Computed properties of RuCoZnSi (F-43m)

This crystal was built from RuCoZnGe (F-43m; itself made from RuRhGa2 by substitution) by replacing Ge by Si.

PBEsol: plane-wave DFT (VASP), gave the structure
SevenNet-l3i5: machine-learned potential, relaxed for itself
r2SCAN: meta-GGA DFT (GPAW), at the PBEsol geometry

Computing times, on virtual CPUs of a shared server
Method | k-points | One run
PBEsol (VASP) | 12×12×12 | not given
r2SCAN (GPAW) | 12×12×12 | 65 s on 4 CPUs
SevenNet-l3i5 | n/a | under 1 s on 1 CPU
One run is the wall time to compute the 4-atom cell from scratch, at fixed geometry with those k-points, plus any analysis of its bands, orbitals and charges, which differs between methods.

The density of states is a broadened average over interpolated bands, and can be 20% or more from the value at the Fermi level itself. The properties listed below are for a state with no moment on Co.

Property | PBEsol | SevenNet-l3i5 | r2SCAN
Formation energy (eV/atom) | −0.387 | −0.313 | n/a
Volume per atom (Å³) | 11.75 | 12.33 | n/a
Bulk modulus (GPa) | n/a | 211 | n/a
Density of states within 0.4 eV of E_F (states/eV per atom) | 0.45 | n/a | 0.37

It has no band gap in PBEsol, and the states at the Fermi level are mainly Co d and Ru d.

At 0 K, SevenNet-l3i5 finds no imaginary vibration in a supercell of 32 atoms.

data_RuCoZnSi
_symmetry_space_group_name_H-M 'F-43m'
_symmetry_Int_Tables_number 216
_cell_length_a 5.729
_cell_length_b 5.729
_cell_length_c 5.729
_cell_angle_alpha 90
_cell_angle_beta 90
_cell_angle_gamma 90
loop_
_atom_site_label
_atom_site_fract_x
_atom_site_fract_y
_atom_site_fract_z
Co1 0 0 0.5
Zn1 0.25 0.25 0.75
Si1 0.25 0.25 0.25
Ru1 0 0 0